Relaxed structures: Y5Ir2

In Y5Ir2, one Ir atom in 8 was replaced by Cu, Ru or Pd. All runs used one cell of 28 atoms, in which the atoms and the lattice relaxed.

Y5Ir2 (P-1), relaxed in r2SCAN:
{"group": "P-1", "cell": {"a": 6.545, "b": 7.209, "c": 8.54, "alpha": 96.27, "beta": 112.53, "gamma": 90.0}, "sites": [["Ir", "2i", 0.1085, 0.4262, 0.781], ["Ir", "2i", 0.3275, 0.0738, 0.2193], ["Y", "2i", 0.0692, 0.7501, 0.0001], ["Y", "2i", 0.1537, 0.3202, 0.4382], ["Y", "2i", 0.2849, 0.82, 0.4383], ["Y", "2i", 0.2912, 0.0839, 0.8158], ["Y", "2i", 0.4754, 0.4158, 0.184]]}

Y5Ir2 (P-1), relaxed in PBEsol:
{"group": "P-1", "cell": {"a": 6.437, "b": 7.131, "c": 8.448, "alpha": 96.54, "beta": 112.38, "gamma": 90.0}, "sites": [["Ir", "2i", 0.105, 0.4258, 0.7797], ["Ir", "2i", 0.3253, 0.0742, 0.2207], ["Y", "2i", 0.0707, 0.7501, 0], ["Y", "2i", 0.1513, 0.3168, 0.4392], ["Y", "2i", 0.2881, 0.8166, 0.4393], ["Y", "2i", 0.2907, 0.0817, 0.8157], ["Y", "2i", 0.4751, 0.418, 0.1841]]}

Y5Ir2 (P-1), relaxed in HSE06:
{"group": "P-1", "cell": {"a": 6.575, "b": 7.178, "c": 8.535, "alpha": 96.11, "beta": 112.61, "gamma": 90.01}, "sites": [["Ir", "2i", 0.1092, 0.9272, 0.7812], ["Ir", "2i", 0.3281, 0.5727, 0.2182], ["Y", "2i", 0.0692, 0.2498, 0.9999], ["Y", "2i", 0.154, 0.821, 0.4393], ["Y", "2i", 0.2851, 0.3212, 0.4391], ["Y", "2i", 0.2893, 0.5853, 0.8165], ["Y", "2i", 0.4729, 0.9149, 0.1837]]}

Cu substituting for Ir in Y5Ir2 (P-1), 1 in 8, relaxed in r2SCAN:
28
Lattice="-7.9554 -3.256 -0.0113 0.8381 6.5336 -7.1147 0.8627 -6.5506 -7.1272" pbc="T T T"
Y -6.464 -2.833 -12.48
Y -3.061 -2.823 -12.003
Ir -0.443 -1.416 -11.225
Ir -5.014 -1.863 -10.158
Y -0.302 -4.006 -10.107
Y -0.245 2.499 -10.068
Y -2.371 -0.449 -9.39
Y 1.057 -0.476 -8.905
Y -3.477 -3.715 -8.439
Y -3.435 2.808 -8.405
Y -5.587 -7.241 -7.7
Ir -0.782 -5.12 -7.664
Y -5.558 -0.769 -7.691
Ir -0.86 1.398 -7.634
Ir -5.39 -4.673 -6.595
Ir -5.413 1.871 -6.619
Y -0.718 -2.534 -6.508
Y -0.687 4.016 -6.52
Y -2.758 -6.097 -5.841
Y -2.805 0.417 -5.816
Y 0.613 0.413 -5.367
Y -3.872 -2.858 -4.86
Y -5.975 -5.785 -4.163
Y -5.974 0.786 -4.172
Ir -1.28 -1.425 -4.069
Cu -5.872 -1.851 -3.103
Y -3.157 -0.388 -2.249
Y -7.733 -3.708 -1.796

Cu substituting for Ir in Y5Ir2 (P-1), 1 in 8, relaxed in PBEsol:
28
Lattice="-7.8661 -3.204 0.0073 0.8474 6.424 -7.0395 0.8664 -6.438 -7.05" pbc="T T T"
Y -6.364 -2.766 -12.325
Y -2.982 -2.761 -11.881
Ir -0.411 -1.371 -11.1
Y -0.269 -3.945 -10.012
Ir -4.92 -1.854 -10.029
Y -0.227 2.455 -9.973
Y -2.338 -0.457 -9.263
Y 1.064 -0.477 -8.805
Y -3.402 -3.671 -8.357
Y -3.369 2.747 -8.326
Y -5.501 -7.131 -7.588
Ir -0.777 -5.055 -7.582
Y -5.484 -0.759 -7.581
Ir -0.844 1.357 -7.55
Ir -5.31 -4.577 -6.508
Y -0.689 -2.487 -6.455
Ir -5.329 1.859 -6.53
Y -0.66 3.957 -6.464
Y -2.732 -5.979 -5.75
Y -2.773 0.425 -5.725
Y 0.624 0.425 -5.306
Y -3.807 -2.797 -4.82
Y -5.912 -5.692 -4.092
Y -5.905 0.783 -4.093
Ir -1.247 -1.379 -4.026
Cu -5.79 -1.839 -3.048
Y -3.134 -0.405 -2.205
Y -7.643 -3.657 -1.754

Cu substituting for Ir in Y5Ir2 (P-1), 1 in 8, relaxed in HSE06:
28
Lattice="-7.962 -3.28 -0.0202 0.8371 6.5665 -7.0902 0.8495 -6.5844 -7.1048" pbc="T T T"
Y -6.482 -2.865 -12.451
Y -3.075 -2.84 -11.965
Ir -0.451 -1.44 -11.184
Y -0.326 -4.044 -10.064
Ir -5.04 -1.873 -10.144
Y -0.244 2.494 -10.032
Y -2.385 -0.461 -9.372
Y 1.048 -0.479 -8.874
Y -3.489 -3.738 -8.41
Y -3.427 2.808 -8.368
Y -5.624 -7.281 -7.666
Y -5.564 -0.797 -7.684
Ir -0.778 -5.139 -7.632
Ir -0.867 1.408 -7.608
Ir -5.402 -4.704 -6.582
Ir -5.42 1.862 -6.613
Y -0.736 -2.53 -6.475
Y -0.688 4.045 -6.488
Y -2.769 -6.132 -5.836
Y -2.82 0.414 -5.81
Y 0.6 0.409 -5.362
Y -3.869 -2.877 -4.851
Y -5.982 -5.804 -4.166
Y -5.976 0.812 -4.176
Ir -1.297 -1.443 -4.049
Cu -5.889 -1.854 -3.108
Y -3.156 -0.382 -2.248
Y -7.747 -3.743 -1.795

Ru substituting for Ir in Y5Ir2 (P-1), 1 in 8, relaxed in r2SCAN:
28
Lattice="-7.8938 -3.2746 0.0066 0.8637 6.5311 -7.1662 0.8467 -6.5257 -7.1634" pbc="T T T"
Y -6.395 -2.818 -12.531
Y -2.999 -2.842 -12.023
Ir -0.396 -1.417 -11.276
Ir -4.946 -1.841 -10.215
Y -0.228 -4.025 -10.133
Y -0.251 2.512 -10.146
Y -2.332 -0.425 -9.456
Y 1.069 -0.455 -8.964
Y -3.427 -3.699 -8.453
Y -3.426 2.836 -8.451
Y -5.504 -7.295 -7.782
Y -5.511 -0.769 -7.764
Ir -0.831 -5.114 -7.684
Ir -0.812 1.42 -7.698
Ir -5.375 -4.688 -6.637
Y -0.67 -2.504 -6.562
Ir -5.356 1.829 -6.624
Y -0.667 4.02 -6.556
Y -2.768 -6.098 -5.867
Y -2.75 0.428 -5.872
Y -7.248 -2.803 -5.363
Y -3.873 -2.825 -4.873
Y -5.95 -5.76 -4.18
Y -5.925 0.724 -4.185
Ir -1.224 -1.422 -4.114
Ru -5.812 -1.839 -3.049
Y -3.174 -0.438 -2.284
Y -7.681 -3.737 -1.773

Ru substituting for Ir in Y5Ir2 (P-1), 1 in 8, relaxed in PBEsol:
28
Lattice="-7.8116 -3.2203 0.0231 0.87 6.4222 -7.0879 0.8533 -6.4186 -7.0866" pbc="T T T"
Y -6.3 -2.766 -12.378
Y -2.928 -2.778 -11.907
Ir -0.374 -1.378 -11.152
Ir -4.862 -1.829 -10.088
Y -0.199 -3.965 -10.036
Y -0.224 2.465 -10.049
Y -2.299 -0.436 -9.324
Y -6.734 -3.677 -8.842
Y -3.361 -3.656 -8.376
Y -3.364 2.774 -8.376
Y -5.433 -7.183 -7.666
Y -5.44 -0.759 -7.651
Ir -0.811 -5.048 -7.6
Ir -0.793 1.38 -7.614
Ir -5.293 -4.595 -6.55
Y -0.648 -2.458 -6.504
Ir -5.275 1.817 -6.535
Y -0.646 3.959 -6.5
Y -2.737 -5.978 -5.774
Y -2.717 0.44 -5.781
Y -7.16 -2.748 -5.288
Y -3.814 -2.757 -4.83
Y -5.881 -5.662 -4.107
Ir -1.217 -1.382 -4.069
Y -5.857 0.714 -4.111
Ru -5.743 -1.832 -2.999
Y -3.151 -0.451 -2.228
Y 0.213 -0.465 -1.762

Ru substituting for Ir in Y5Ir2 (P-1), 1 in 8, relaxed in HSE06:
28
Lattice="-7.888 -3.2941 -0.0043 0.8578 6.5591 -7.1329 0.832 -6.5543 -7.1318" pbc="T T T"
Y 1.479 0.459 -12.484
Y -3.011 -2.859 -11.969
Ir -0.404 -1.434 -11.219
Ir -4.962 -1.846 -10.186
Y -0.249 -4.062 -10.083
Y -0.257 2.505 -10.094
Y -2.347 -0.429 -9.426
Y -6.831 -3.753 -8.926
Y -3.43 -3.714 -8.413
Y -3.426 2.847 -8.412
Y -5.518 -7.342 -7.771
Y -5.516 -0.794 -7.745
Ir -0.818 1.43 -7.656
Ir -0.842 -5.132 -7.645
Ir -5.385 -4.715 -6.623
Ir -5.362 1.824 -6.611
Y -0.677 -2.501 -6.525
Y -0.671 4.051 -6.521
Y -2.784 -6.13 -5.854
Y -2.761 0.426 -5.856
Y -7.248 -2.818 -5.345
Y -3.87 -2.842 -4.849
Y -5.955 -5.774 -4.181
Y -5.93 0.736 -4.183
Ir -1.225 -1.437 -4.087
Ru -5.804 -1.839 -3.046
Y -3.183 -0.441 -2.285
Y -7.678 -3.76 -1.777

Pd substituting for Ir in Y5Ir2 (P-1), 1 in 8, relaxed in r2SCAN:
28
Lattice="-7.9409 -3.2728 -0.0029 0.8498 6.5532 -7.1478 0.854 -6.5482 -7.1427" pbc="T T T"
Y 1.487 0.456 -12.508
Y -3.044 -2.819 -12.025
Ir -0.418 -1.411 -11.254
Ir -5.003 -1.856 -10.191
Y -0.3 -4.01 -10.133
Y -0.241 2.521 -10.102
Y -2.362 -0.431 -9.434
Y 1.055 -0.452 -8.933
Y -3.471 -3.708 -8.453
Y -3.421 2.811 -8.407
Y -5.582 -7.271 -7.707
Ir -0.787 -5.113 -7.684
Y -5.535 -0.766 -7.73
Ir -0.859 1.412 -7.667
Ir -5.39 -4.685 -6.609
Ir -5.406 1.863 -6.629
Y -0.711 -2.519 -6.545
Y -0.669 4.025 -6.536
Y -2.767 -6.11 -5.865
Y -2.792 0.421 -5.838
Y 0.616 0.425 -5.401
Y -3.847 -2.87 -4.883
Y -5.981 -5.795 -4.174
Y -5.961 0.821 -4.181
Ir -1.259 -1.424 -4.088
Pd -5.84 -1.857 -3.091
Y -3.156 -0.396 -2.265
Y 0.21 -0.464 -1.769

Pd substituting for Ir in Y5Ir2 (P-1), 1 in 8, relaxed in PBEsol:
28
Lattice="-7.8587 -3.2156 0.0161 0.8578 6.4394 -7.0681 0.8635 -6.437 -7.0652" pbc="T T T"
Y 1.502 0.461 -12.369
Y -2.968 -2.758 -11.902
Ir -0.389 -1.368 -11.127
Ir -4.911 -1.846 -10.059
Y -0.264 -3.947 -10.032
Y -0.219 2.472 -10.005
Y -2.326 -0.445 -9.299
Y 1.067 -0.456 -8.832
Y -3.398 -3.664 -8.37
Y -3.359 2.749 -8.329
Y -5.498 -7.154 -7.594
Ir -0.781 -5.05 -7.599
Y -5.466 -0.753 -7.617
Ir -0.84 1.369 -7.581
Ir -5.313 -4.586 -6.521
Y -0.678 -2.475 -6.486
Ir -5.324 1.853 -6.537
Y -0.648 3.962 -6.478
Y -2.737 -5.992 -5.769
Y -2.761 0.431 -5.744
Y 0.626 0.435 -5.336
Y -3.784 -2.803 -4.844
Y -5.911 -5.696 -4.1
Y -5.898 0.809 -4.101
Ir -1.238 -1.38 -4.045
Pd -5.764 -1.843 -3.033
Y -3.135 -0.412 -2.215
Y 0.21 -0.465 -1.751

Pd substituting for Ir in Y5Ir2 (P-1), 1 in 8, relaxed in HSE06:
28
Lattice="-7.9336 -3.2933 -0.0133 0.8426 6.5869 -7.127 0.8389 -6.5773 -7.1187" pbc="T T T"
Y 1.468 0.458 -12.47
Y -3.051 -2.833 -11.988
Ir -0.426 -1.427 -11.213
Ir -5.02 -1.86 -10.178
Y -0.318 -4.044 -10.092
Y -0.25 2.52 -10.065
Y -2.379 -0.433 -9.419
Y 1.041 -0.452 -8.904
Y -3.478 -3.726 -8.423
Y -3.417 2.818 -8.377
Y -5.603 -7.32 -7.683
Ir -0.786 -5.128 -7.654
Y -5.542 -0.787 -7.726
Ir -0.862 1.428 -7.64
Ir -5.399 -4.716 -6.6
Ir -5.409 1.86 -6.626
Y -0.722 -2.513 -6.517
Y -0.672 4.061 -6.511
Y -2.778 -6.137 -5.857
Y -2.803 0.422 -5.835
Y 0.602 0.425 -5.391
Y -3.845 -2.884 -4.867
Y -5.984 -5.808 -4.178
Y -5.958 0.849 -4.188
Ir -1.27 -1.439 -4.069
Pd -5.848 -1.856 -3.101
Y -3.16 -0.392 -2.265
Y 0.206 -0.469 -1.76
